Relaxed structures: BaCaPt

In BaCaPt, every Ca atom was replaced by Li, Sr, Cd or La. Each began in the structure of BaCaPt, and the atoms and the lattice relaxed within its symmetry.

BaCaPt (P4/nmm), relaxed in SOGGA (VASP):
{"group": "P4/nmm", "origin": 2, "cell": {"a": 4.722, "c": 7.967}, "sites": [["Ba", "2c", 0.25, 0.25, 0.6336], ["Ca", "2a", 0.25, 0.75, 0], ["Pt", "2c", 0.25, 0.25, 0.2254]]}

BaCaPt (P4/nmm), relaxed in LDA (GPAW):
{"group": "P4/nmm", "origin": 2, "cell": {"a": 4.688, "c": 7.907}, "sites": [["Ba", "2c", 0.25, 0.25, 0.6344], ["Ca", "2a", 0.25, 0.75, 0], ["Pt", "2c", 0.25, 0.25, 0.2223]]}

BaCaPt (P4/nmm), relaxed in r2SCAN (VASP):
{"group": "P4/nmm", "origin": 2, "cell": {"a": 4.843, "c": 8.034}, "sites": [["Ba", "2c", 0.25, 0.25, 0.633], ["Ca", "2a", 0.25, 0.75, 0], ["Pt", "2c", 0.25, 0.25, 0.22]]}

BaCaPt (P4/nmm), relaxed in BLYP (SIESTA):
{"group": "P4/nmm", "origin": 2, "cell": {"a": 4.829, "c": 8.4}, "sites": [["Ba", "2c", 0.25, 0.25, 0.6397], ["Ca", "2a", 0.25, 0.75, 0], ["Pt", "2c", 0.25, 0.25, 0.2182]]}

BaLiPt (P4/nmm), relaxed in SOGGA (VASP):
{"group": "P4/nmm", "origin": 2, "cell": {"a": 4.316, "c": 7.439}, "sites": [["Ba", "2c", 0.25, 0.25, 0.6686], ["Li", "2a", 0.25, 0.75, 0], ["Pt", "2c", 0.25, 0.25, 0.222]]}

BaLiPt (P4/nmm), relaxed in LDA (GPAW):
{"group": "P4/nmm", "origin": 2, "cell": {"a": 4.331, "c": 7.333}, "sites": [["Ba", "2c", 0.25, 0.25, 0.6695], ["Li", "2a", 0.25, 0.75, 0], ["Pt", "2c", 0.25, 0.25, 0.218]]}

BaLiPt (P4/nmm), relaxed in r2SCAN (VASP):
{"group": "P4/nmm", "origin": 2, "cell": {"a": 4.4, "c": 7.583}, "sites": [["Ba", "2c", 0.25, 0.25, 0.6724], ["Li", "2a", 0.25, 0.75, 0], ["Pt", "2c", 0.25, 0.25, 0.2146]]}

BaLiPt (P4/nmm), relaxed in BLYP (SIESTA):
{"group": "P4/nmm", "origin": 2, "cell": {"a": 4.532, "c": 7.607}, "sites": [["Ba", "2c", 0.25, 0.25, 0.6717], ["Li", "2a", 0.25, 0.75, 0], ["Pt", "2c", 0.25, 0.25, 0.2102]]}

BaSrPt (P4/nmm), unstable to distortion according to a learned potential, relaxed in SOGGA (VASP):
{"group": "P4/nmm", "origin": 2, "cell": {"a": 4.95, "c": 7.948}, "sites": [["Ba", "2c", 0.25, 0.25, 0.6221], ["Pt", "2c", 0.25, 0.25, 0.236], ["Sr", "2a", 0.25, 0.75, 0]]}

BaSrPt (P4/nmm), unstable to distortion according to a learned potential, relaxed in LDA (GPAW):
{"group": "P4/nmm", "origin": 2, "cell": {"a": 4.899, "c": 7.927}, "sites": [["Ba", "2c", 0.25, 0.25, 0.6241], ["Pt", "2c", 0.25, 0.25, 0.2335], ["Sr", "2a", 0.25, 0.75, 0]]}

BaSrPt (P4/nmm), unstable to distortion according to a learned potential, relaxed in r2SCAN (VASP):
{"group": "P4/nmm", "origin": 2, "cell": {"a": 5.112, "c": 7.966}, "sites": [["Ba", "2c", 0.25, 0.25, 0.6184], ["Pt", "2c", 0.25, 0.25, 0.2295], ["Sr", "2a", 0.25, 0.75, 0]]}

BaSrPt (P4/nmm), unstable to distortion according to a learned potential, relaxed in BLYP (SIESTA):
{"group": "P4/nmm", "origin": 2, "cell": {"a": 5.042, "c": 8.395}, "sites": [["Ba", "2c", 0.25, 0.25, 0.6268], ["Pt", "2c", 0.25, 0.25, 0.2333], ["Sr", "2a", 0.25, 0.75, 0]]}

BaCdPt (P4/nmm), relaxed in SOGGA (VASP):
{"group": "P4/nmm", "origin": 2, "cell": {"a": 4.408, "c": 7.94}, "sites": [["Ba", "2c", 0.25, 0.25, 0.6556], ["Cd", "2a", 0.25, 0.75, 0], ["Pt", "2c", 0.25, 0.25, 0.2237]]}

BaCdPt (P4/nmm), relaxed in LDA (GPAW):
{"group": "P4/nmm", "origin": 2, "cell": {"a": 4.405, "c": 7.834}, "sites": [["Ba", "2c", 0.25, 0.25, 0.6556], ["Cd", "2a", 0.25, 0.75, 0], ["Pt", "2c", 0.25, 0.25, 0.2191]]}

BaCdPt (P4/nmm), relaxed in BLYP (SIESTA):
{"group": "P4/nmm", "origin": 2, "cell": {"a": 4.614, "c": 8.17}, "sites": [["Ba", "2c", 0.25, 0.25, 0.6569], ["Cd", "2a", 0.25, 0.75, 0], ["Pt", "2c", 0.25, 0.25, 0.2283]]}

BaLaPt (P4/nmm), unstable to distortion according to a learned potential, relaxed in SOGGA (VASP):
{"group": "P4/nmm", "origin": 2, "cell": {"a": 5.212, "c": 7.115}, "sites": [["Ba", "2c", 0.25, 0.25, 0.6117], ["La", "2a", 0.25, 0.75, 0], ["Pt", "2c", 0.25, 0.25, 0.18]]}

BaLaPt (P4/nmm), unstable to distortion according to a learned potential, relaxed in LDA (GPAW):
{"group": "P4/nmm", "origin": 2, "cell": {"a": 5.192, "c": 7.105}, "sites": [["Ba", "2c", 0.25, 0.25, 0.6125], ["La", "2a", 0.25, 0.75, 0], ["Pt", "2c", 0.25, 0.25, 0.1797]]}

BaLaPt (P4/nmm), unstable to distortion according to a learned potential, relaxed in r2SCAN (VASP):
{"group": "P4/nmm", "origin": 2, "cell": {"a": 5.318, "c": 7.271}, "sites": [["Ba", "2c", 0.25, 0.25, 0.6069], ["La", "2a", 0.25, 0.75, 0], ["Pt", "2c", 0.25, 0.25, 0.1776]]}

BaLaPt (P4/nmm), unstable to distortion according to a learned potential, relaxed in BLYP (SIESTA):
{"group": "P4/nmm", "origin": 2, "cell": {"a": 5.446, "c": 7.292}, "sites": [["Ba", "2c", 0.25, 0.25, 0.6101], ["La", "2a", 0.25, 0.75, 0], ["Pt", "2c", 0.25, 0.25, 0.1775]]}

BaLaPt (P4/nmm), held on the lattice of BaCaPt, relaxed in PBEsol (VASP):
{"group": "P4/nmm", "origin": 2, "cell": {"a": 4.745, "c": 7.971}, "sites": [["Ba", "2c", 0.25, 0.25, 0.6197], ["La", "2a", 0.25, 0.75, 0], ["Pt", "2c", 0.25, 0.25, 0.2171]]}

BaLaPt (P4/nmm), held on the lattice of BaCaPt, relaxed in SOGGA (VASP):
{"group": "P4/nmm", "origin": 2, "cell": {"a": 4.723, "c": 7.965}, "sites": [["Ba", "2c", 0.25, 0.25, 0.62], ["La", "2a", 0.25, 0.75, 0], ["Pt", "2c", 0.25, 0.25, 0.2176]]}

BaLaPt (P4/nmm), held on the lattice of BaCaPt, relaxed in LDA (GPAW):
{"group": "P4/nmm", "origin": 2, "cell": {"a": 4.687, "c": 7.91}, "sites": [["Ba", "2c", 0.25, 0.25, 0.6198], ["La", "2a", 0.25, 0.75, 0], ["Pt", "2c", 0.25, 0.25, 0.2199]]}

BaLaPt (P4/nmm), held on the lattice of BaCaPt, relaxed in r2SCAN (VASP):
{"group": "P4/nmm", "origin": 2, "cell": {"a": 4.842, "c": 8.037}, "sites": [["Ba", "2c", 0.25, 0.25, 0.6186], ["La", "2a", 0.25, 0.75, 0], ["Pt", "2c", 0.25, 0.25, 0.211]]}

BaLaPt (P4/nmm), held on the lattice of BaCaPt, relaxed in BLYP (SIESTA):
{"group": "P4/nmm", "origin": 2, "cell": {"a": 4.829, "c": 8.402}, "sites": [["Ba", "2c", 0.25, 0.25, 0.6249], ["La", "2a", 0.25, 0.75, 0], ["Pt", "2c", 0.25, 0.25, 0.2228]]}
